Relaxed structures: ZnSe

Hydrostatic pressure was applied to ZnSe. The atoms and the lattice relaxed at each pressure.

ZnSe (F-43m), relaxed in N12-SX (VASP):
{"group": "F-43m", "cell": {"a": 5.675}, "sites": [["Se", "4d", 0.25, 0.25, 0.75], ["Zn", "4a", 0, 0, 0]]}

ZnSe (F-43m), relaxed in optB88-vdW (CP2K):
{"group": "F-43m", "cell": {"a": 5.755}, "sites": [["Se", "4c", 0.25, 0.25, 0.25], ["Zn", "4a", 0, 0, 0]]}

ZnSe (F-43m), at 0.5 GPa, relaxed in r2SCAN (our DFT code):
{"group": "F-43m", "cell": {"a": 5.651}, "sites": [["Se", "4d", 0.25, 0.25, 0.75], ["Zn", "4a", 0, 0, 0]]}

ZnSe (F-43m), at 0.5 GPa, relaxed in LDA (Quantum ESPRESSO):
{"group": "F-43m", "cell": {"a": 5.552}, "sites": [["Se", "4c", 0.25, 0.25, 0.25], ["Zn", "4a", 0, 0, 0]]}

ZnSe (F-43m), at 0.5 GPa, relaxed in HSE06 (VASP):
{"group": "F-43m", "cell": {"a": 5.684}, "sites": [["Se", "4c", 0.25, 0.25, 0.25], ["Zn", "4a", 0, 0, 0]]}

ZnSe (F-43m), at 0.5 GPa, relaxed in N12-SX (VASP):
{"group": "F-43m", "cell": {"a": 5.662}, "sites": [["Se", "4c", 0.25, 0.25, 0.25], ["Zn", "4a", 0, 0, 0]]}

ZnSe (F-43m), at 0.5 GPa, relaxed in optB88-vdW (CP2K):
{"group": "F-43m", "cell": {"a": 5.739}, "sites": [["Se", "4c", 0.25, 0.25, 0.25], ["Zn", "4a", 0, 0, 0]]}

ZnSe (F-43m), at 1 GPa, relaxed in r2SCAN (our DFT code):
{"group": "F-43m", "cell": {"a": 5.638}, "sites": [["Se", "4c", 0.25, 0.25, 0.25], ["Zn", "4a", 0, 0, 0]]}

ZnSe (F-43m), at 1 GPa, relaxed in LDA (Quantum ESPRESSO):
{"group": "F-43m", "cell": {"a": 5.539}, "sites": [["Se", "4c", 0.25, 0.25, 0.25], ["Zn", "4a", 0, 0, 0]]}

ZnSe (F-43m), at 1 GPa, relaxed in HSE06 (VASP):
{"group": "F-43m", "cell": {"a": 5.672}, "sites": [["Se", "4d", 0.25, 0.25, 0.75], ["Zn", "4a", 0, 0, 0]]}

ZnSe (F-43m), at 1 GPa, relaxed in N12-SX (VASP):
{"group": "F-43m", "cell": {"a": 5.65}, "sites": [["Se", "4c", 0.25, 0.25, 0.25], ["Zn", "4a", 0, 0, 0]]}

ZnSe (F-43m), at 1 GPa, relaxed in optB88-vdW (CP2K):
{"group": "F-43m", "cell": {"a": 5.723}, "sites": [["Se", "4c", 0.25, 0.25, 0.25], ["Zn", "4a", 0, 0, 0]]}

ZnSe (F-43m), at 2 GPa, relaxed in r2SCAN (our DFT code):
{"group": "F-43m", "cell": {"a": 5.611}, "sites": [["Se", "4d", 0.25, 0.25, 0.75], ["Zn", "4a", 0, 0, 0]]}

ZnSe (F-43m), at 2 GPa, relaxed in LDA (Quantum ESPRESSO):
{"group": "F-43m", "cell": {"a": 5.516}, "sites": [["Se", "4d", 0.25, 0.25, 0.75], ["Zn", "4a", 0, 0, 0]]}

ZnSe (F-43m), at 2 GPa, relaxed in HSE06 (VASP):
{"group": "F-43m", "cell": {"a": 5.644}, "sites": [["Se", "4d", 0.25, 0.25, 0.75], ["Zn", "4a", 0, 0, 0]]}

ZnSe (F-43m), at 2 GPa, relaxed in N12-SX (VASP):
{"group": "F-43m", "cell": {"a": 5.625}, "sites": [["Se", "4d", 0.25, 0.25, 0.75], ["Zn", "4a", 0, 0, 0]]}

ZnSe (F-43m), at 2 GPa, relaxed in optB88-vdW (CP2K):
{"group": "F-43m", "cell": {"a": 5.694}, "sites": [["Se", "4c", 0.25, 0.25, 0.25], ["Zn", "4a", 0, 0, 0]]}
